Relaxed structures: Ga4AlSb5

In Ga4AlSb5, one Sb atom in 15 (site 1 of 5) was replaced by Si or P. All runs used one cell of 30 atoms, in which the atoms and the lattice relaxed.

Ga4AlSb5 (Cm), relaxed in r2SCAN (VASP):
{"group": "Cm", "cell": {"a": 14.399, "b": 4.351, "c": 10.629, "beta": 119.55}, "sites": [["Al", "2a", 0.1997, 0, 0.7996], ["Ga", "2a", 0.0005, 0, 0.0003], ["Ga", "2a", 0.0994, 0.5, 0.3987], ["Ga", "2a", 0.3001, 0.5, 0.2011], ["Ga", "2a", 0.3996, 0, 0.5995], ["Sb", "2a", 0.0993, 0.5, 0.6486], ["Sb", "2a", 0.2006, 0, 0.0516], ["Sb", "2a", 0.2999, 0.5, 0.4505], ["Sb", "2a", 0.4011, 0, 0.8505], ["Sb", "2a", 0.4998, 0.5, 0.2496]]}

Ga4AlSb5 (Cm), relaxed in PBEsol (VASP):
{"group": "Cm", "cell": {"a": 14.345, "b": 4.337, "c": 10.591, "beta": 119.56}, "sites": [["Al", "2a", 0.1997, 0, 0.7996], ["Ga", "2a", 0.0005, 0, 0.0003], ["Ga", "2a", 0.0994, 0.5, 0.3984], ["Ga", "2a", 0.3002, 0.5, 0.2013], ["Ga", "2a", 0.3995, 0, 0.5995], ["Sb", "2a", 0.099, 0.5, 0.6481], ["Sb", "2a", 0.2007, 0, 0.0521], ["Sb", "2a", 0.2999, 0.5, 0.4507], ["Sb", "2a", 0.4014, 0, 0.8506], ["Sb", "2a", 0.4998, 0.5, 0.2495]]}

Ga4AlSb5 (Cm), relaxed in LDA (CP2K):
{"group": "Cm", "cell": {"a": 14.211, "b": 4.296, "c": 10.491, "beta": 119.56}, "sites": [["Al", "2a", 0.1997, 0, 0.7996], ["Ga", "2a", 0.0004, 0, 0.0003], ["Ga", "2a", 0.0994, 0.5, 0.3986], ["Ga", "2a", 0.3001, 0.5, 0.201], ["Ga", "2a", 0.3995, 0, 0.5995], ["Sb", "2a", 0.0994, 0.5, 0.6487], ["Sb", "2a", 0.2006, 0, 0.0515], ["Sb", "2a", 0.3, 0.5, 0.4506], ["Sb", "2a", 0.401, 0, 0.8505], ["Sb", "2a", 0.4999, 0.5, 0.2497]]}

Si substituting for Sb (site 1 of 5) in Ga4AlSb5 (Cm), 1 in 15, relaxed in r2SCAN (VASP):
30
Lattice="-7.1637 -6.487 0.0039 -7.1637 6.487 0.0039 5.215 0 -9.1701" pbc="T T T"
Sb 0.681 -2.162 -8.729
Sb -6.551 0 -8.692
Sb 0.612 2.162 -8.696
Ga -5.858 -2.162 -7.334
Ga 1.298 -0.009 -7.316
Ga -5.866 2.171 -7.313
Sb -3.241 -2.162 -6.875
Sb 3.918 -0.007 -6.928
Sb -3.245 2.17 -6.924
Ga -2.587 -4.343 -5.515
Ga -2.587 0.018 -5.515
Ga -2.639 4.325 -5.51
Sb -7.184 -2.162 -5.037
Sb 0.009 -0.03 -4.999
Sb -7.155 2.192 -4.996
Ga -6.509 -4.32 -3.661
Ga -6.509 -0.004 -3.661
Ga -6.612 4.325 -3.47
Sb -3.894 -4.306 -3.209
Sb -3.894 -0.019 -3.209
Sb -3.957 4.325 -3.207
Al -3.066 -2.162 -1.82
Al -10.412 0.001 -1.826
Al -3.248 2.161 -1.83
Si -7.815 4.325 -1.365
Sb -7.791 -4.362 -1.347
Sb -7.791 0.038 -1.347
Ga -7.201 2.342 -0.112
Ga -7.201 6.307 -0.112
Ga -7.142 -2.162 -0.004

Si substituting for Sb (site 1 of 5) in Ga4AlSb5 (Cm), 1 in 15, relaxed in PBEsol (VASP):
30
Lattice="-7.1381 -6.4679 0.0046 -7.1381 6.4679 0.0046 5.1973 0 -9.1344" pbc="T T T"
Sb 0.679 -2.156 -8.693
Sb -6.53 0.002 -8.653
Sb 0.609 2.154 -8.657
Ga -5.834 -2.156 -7.305
Ga 1.294 -0.008 -7.286
Ga -5.844 2.164 -7.282
Sb 3.907 -0.005 -6.904
Sb -3.231 2.161 -6.9
Sb -3.228 -2.156 -6.846
Ga -2.576 -4.331 -5.494
Ga -2.576 0.019 -5.494
Ga -2.629 4.312 -5.493
Sb -7.159 -2.156 -5.017
Sb 0.01 -0.032 -4.978
Sb -7.128 2.188 -4.973
Ga -6.489 -4.308 -3.647
Ga -6.489 -0.004 -3.647
Ga -6.59 4.312 -3.456
Sb -3.883 -4.291 -3.199
Sb -3.883 -0.021 -3.199
Sb -3.946 4.312 -3.2
Al -3.053 -2.156 -1.813
Al -10.375 0 -1.818
Al -3.236 2.156 -1.823
Si -7.781 4.312 -1.356
Sb -7.759 -4.351 -1.336
Sb -7.759 0.039 -1.336
Ga -7.175 2.334 -0.112
Ga -7.175 6.29 -0.112
Ga -7.117 -2.156 -0.003

Si substituting for Sb (site 1 of 5) in Ga4AlSb5 (Cm), 1 in 15, relaxed in LDA (CP2K):
30
Lattice="-7.0722 -6.4077 0.0046 -7.0722 6.4077 0.0046 5.1493 0 -9.0512" pbc="T T T"
Sb 0.674 -2.136 -8.616
Sb -6.467 0.002 -8.579
Sb 0.605 2.134 -8.584
Ga -5.781 -2.136 -7.241
Ga 1.283 -0.009 -7.221
Ga -5.789 2.145 -7.216
Sb -3.198 -2.136 -6.784
Sb 3.871 -0.006 -6.839
Sb -3.201 2.142 -6.834
Ga -2.553 -4.289 -5.442
Ga -2.553 0.017 -5.442
Ga -2.602 4.272 -5.441
Sb -7.09 -2.136 -4.973
Sb 0.01 -0.031 -4.933
Sb -7.062 2.167 -4.928
Ga -6.428 -4.268 -3.613
Ga -6.428 -0.004 -3.613
Ga -6.525 4.272 -3.426
Sb -3.845 -4.253 -3.165
Sb -3.845 -0.019 -3.165
Sb -3.905 4.272 -3.165
Al -3.032 -2.136 -1.798
Al -10.279 0 -1.802
Al -3.207 2.135 -1.806
Sb -7.693 -4.309 -1.327
Sb -7.693 0.037 -1.327
Si -7.714 4.272 -1.343
Ga -7.109 2.308 -0.108
Ga -7.109 6.236 -0.108
Ga -7.051 -2.136 -0.004

P substituting for Sb (site 1 of 5) in Ga4AlSb5 (Cm), 1 in 15, relaxed in r2SCAN (VASP):
30
Lattice="-7.1419 -6.4759 0.0046 -7.1419 6.4759 0.0046 5.2 0 -9.1771" pbc="T T T"
Sb 0.71 -2.159 -8.75
Sb -6.533 -0.015 -8.7
Sb 0.609 2.174 -8.705
Ga -5.831 -2.159 -7.325
Ga 1.257 -0.011 -7.315
Ga -5.885 2.17 -7.31
Sb -3.211 -2.159 -6.883
Sb 3.879 -0.021 -6.944
Sb -3.263 2.179 -6.939
Ga -2.575 -4.348 -5.54
Ga -2.575 0.031 -5.54
Ga -2.66 4.317 -5.507
Sb -7.174 -2.159 -5.041
Sb 0.006 -0.011 -4.98
Sb -7.136 2.169 -4.976
Ga -6.468 -4.29 -3.655
Ga -6.468 -0.027 -3.655
Ga -6.602 4.317 -3.486
Sb -3.845 -4.291 -3.217
Sb -3.845 -0.026 -3.217
Sb -3.955 4.317 -3.184
Al -3.009 -2.159 -1.822
Al -10.389 0.005 -1.824
Al -3.247 2.153 -1.829
Sb -7.772 -4.356 -1.364
Sb -7.772 0.039 -1.364
P -7.777 4.317 -1.368
Ga -7.19 2.325 -0.098
Ga -7.19 6.31 -0.098
Ga -7.104 -2.159 -0.006

P substituting for Sb (site 1 of 5) in Ga4AlSb5 (Cm), 1 in 15, relaxed in PBEsol (VASP):
30
Lattice="-7.1144 -6.4553 0.005 -7.1144 6.4553 0.005 5.1806 0 -9.1405" pbc="T T T"
Sb 0.707 -2.152 -8.715
Sb -6.51 -0.014 -8.658
Sb 0.605 2.166 -8.663
Ga -5.805 -2.152 -7.294
Ga 1.25 -0.013 -7.284
Ga -5.864 2.164 -7.279
Sb -3.194 -2.152 -6.853
Sb 3.864 -0.02 -6.921
Sb -3.25 2.172 -6.916
Ga -2.561 -4.337 -5.52
Ga -2.561 0.034 -5.52
Ga -2.658 4.304 -5.487
Sb -7.154 -2.152 -5.024
Sb 0.008 -0.01 -4.955
Sb -7.106 2.162 -4.95
Ga -6.445 -4.272 -3.641
Ga -6.445 -0.032 -3.641
Ga -6.579 4.304 -3.47
Sb -3.831 -4.276 -3.209
Sb -3.831 -0.028 -3.209
Sb -3.944 4.304 -3.171
Al -2.994 -2.152 -1.817
Al -10.35 0.008 -1.814
Al -3.235 2.144 -1.819
Sb -7.738 -4.344 -1.355
Sb -7.738 0.041 -1.355
P -7.739 4.304 -1.36
Ga -7.161 2.321 -0.101
Ga -7.161 6.286 -0.101
Ga -7.078 -2.152 -0.007

P substituting for Sb (site 1 of 5) in Ga4AlSb5 (Cm), 1 in 15, relaxed in LDA (CP2K):
30
Lattice="-7.0517 -6.3973 0.005 -7.0517 6.3973 0.005 5.135 0 -9.0592" pbc="T T T"
Sb 0.7 -2.132 -8.638
Sb -6.449 -0.014 -8.587
Sb 0.603 2.147 -8.592
Ga -5.754 -2.132 -7.231
Ga 1.242 -0.011 -7.221
Ga -5.81 2.144 -7.216
Sb 3.832 -0.02 -6.856
Sb -3.22 2.153 -6.85
Sb -3.167 -2.132 -6.791
Ga -2.54 -4.297 -5.468
Ga -2.54 0.032 -5.468
Ga -2.63 4.265 -5.435
Sb -7.086 -2.132 -4.978
Sb 0.008 -0.01 -4.915
Sb -7.043 2.143 -4.91
Ga -6.388 -4.236 -3.609
Ga -6.388 -0.029 -3.609
Ga -6.517 4.265 -3.444
Sb -3.797 -4.241 -3.174
Sb -3.797 -0.024 -3.174
Sb -3.904 4.265 -3.138
Al -2.98 -2.132 -1.802
Al -10.258 0.006 -1.798
Al -3.206 2.126 -1.803
Sb -7.675 -4.304 -1.345
Sb -7.675 0.039 -1.345
P -7.677 4.265 -1.349
Ga -7.097 2.295 -0.097
Ga -7.097 6.235 -0.097
Ga -7.016 -2.132 -0.007
